Crystal record: In4Ga3Sb7 (R3m)

The starting structure is that of InSb (F-43m), with 3/7 of the In replaced by Ga in one ordered arrangement.

VASP relaxed the cell in PBEsol, with PBE PAW potentials (Ga_d, In_d, Sb), a 450 eV cutoff, Gaussian smearing of 0.02 eV. A copy was also relaxed with the machine-learned potential PET-OMAD-S.

Computing times, on virtual CPUs of a shared server
Method | k-points | One run
PBEsol (VASP) | 7×7×7 | 3.2 min on 12 CPUs
SCAN (VASP) | 7×7×7 | 19 min on 12 CPUs
PET-OMAD-S | n/a | under 1 s on 1 CPU
One run is the wall time to compute the 14-atom cell from scratch, at fixed geometry with those k-points, plus any analysis of its bands, orbitals and charges, which differs between methods.

The crystal is trigonal, R3m (No. 160, hexagonal axes), with a = 4.492 Å, c = 77.032 Å. Its sites are Ga 3a (0, 0, 0.8552), 3a (0, 0, 0.1437), 3a (0, 0, 0.7158); In 3a (0, 0, 0.0016), 3a (0, 0, 0.2852), 3a (0, 0, 0.5688), 3a (0, 0, 0.4295); Sb 3a (0, 0, 0.9651), 3a (0, 0, 0.2487), 3a (0, 0, 0.5322), 3a (0, 0, 0.8207), 3a (0, 0, 0.1093), 3a (0, 0, 0.3929), 3a (0, 0, 0.6814). In has 4 Sb at 2.78 to 2.82 Å; Ga has 4 Sb at 2.65 to 2.71 Å.

Property | Method and value
Formation energy (eV/atom) | PBEsol gives −0.073, PET-OMAD-S gives −0.078
Volume per atom (Å³) | PBEsol gives 32.05, PET-OMAD-S gives 31.99
Bulk modulus (GPa) | PET-OMAD-S gives 44

It has no band gap in PBEsol.

At 0 K, PET-OMAD-S finds no imaginary vibration in a supercell of 56 atoms.